Computed properties of WPt3Al2 (P4/mmm)

WPt3Al2 was derived from WIr3Al2 (P4/mmm) by replacing Ir by Pt.

We optimised the atoms and lattice with plane-wave PBEsol in our DFT code, keeping the symmetry. For comparison we relaxed it with the hybrid HSE06 (our DFT code), the machine-learned potential SevenNet-l3i5 and the hybrid HSE12s (our DFT code).

Computing times, on virtual CPUs of a shared AMD EPYC server
Method | k-points | One run
PBEsol (our DFT code) | 12×12×4 | 27 s on 1 CPU
r2SCAN (VASP) | 12×12×4 | not given
TM (VASP) | 12×12×4 | not given
HSE06 (our DFT code) | 10×10×3 | 27 s on 4 CPUs
HSE12s (our DFT code) | 10×10×3 | 60 s on 2 CPUs
RPA@r2SCAN (VASP) | n/a | not given
SevenNet-l3i5 | n/a | under 1 s on 1 CPU
One run is the wall time to compute the 6-atom cell from scratch, at fixed geometry with those k-points, plus any analysis of its bands, orbitals and charges, which differs between methods. The RPA's time for a cell covers about twenty starts of its program, on the primitive cell and several k-meshes, which count as one run.

A machine-learned potential finds that this structure, once disturbed, distorts and gains at least 11 meV per atom. HSE06 tends to make a metal's bands too wide and its moments too large, so a GGA is often nearer to measurement. HSE12s tends to make a metal's bands too wide and its moments too large, so a GGA is often nearer to measurement. HSE12s is a refit of the screened hybrid HSE06, with more exact exchange of half the range. The density of states is a broadened average over interpolated bands, and can be 20% or more from the value at the Fermi level itself.

The crystal is tetragonal (P4/mmm). Its primitive cell in extended XYZ format, in Å:
6
Lattice="2.7758 0 0 0 2.7758 0 0 0 11.2822" pbc="T T T"
Al 0 0 3.801
Al 0 0 7.481
W 0 0 0
Pt 1.388 1.388 5.641
Pt 1.388 1.388 2.016
Pt 1.388 1.388 9.266

At 0 K, PBEsol finds no imaginary vibration at the zone centre, though SevenNet-l3i5 finds it unstable, with imaginary vibration in a supercell of 24 atoms (down to 62i cm⁻¹). The RPA's numerical error is about 5 meV per atom in a crystal with a clear gap and 15 in one without, or at times three times that, so it doesn't resolve smaller differences. In RPA@r2SCAN (VASP), at the PBEsol geometry and so with some strain energy, this crystal's formation energy from the elements is −0.661 eV/atom.

Property | PBEsol | HSE06 | SevenNet-l3i5 | HSE12s
Formation energy (eV/atom) | −0.673 | −0.779 | −0.706 | n/a
Volume per atom (Å³) | 14.49 | 14.50 | 14.87 | 14.42
Bulk modulus (GPa) | 241 | 245 | 201 | 249
Density of states at E_F (states/eV per atom) | 0.52 | 0.33 | n/a | 0.36
Shear modulus (GPa) | 90 | 97 | 40 | 96
Debye temperature from elasticity (K) | 328 | 340 | 222 | 338
Highest phonon at Γ (cm⁻¹) | 347 | 355 | 322 | 358

It has no band gap in PBEsol, and the states at the Fermi level are mainly Pt d and W d. It has none in HSE06 or HSE12s either.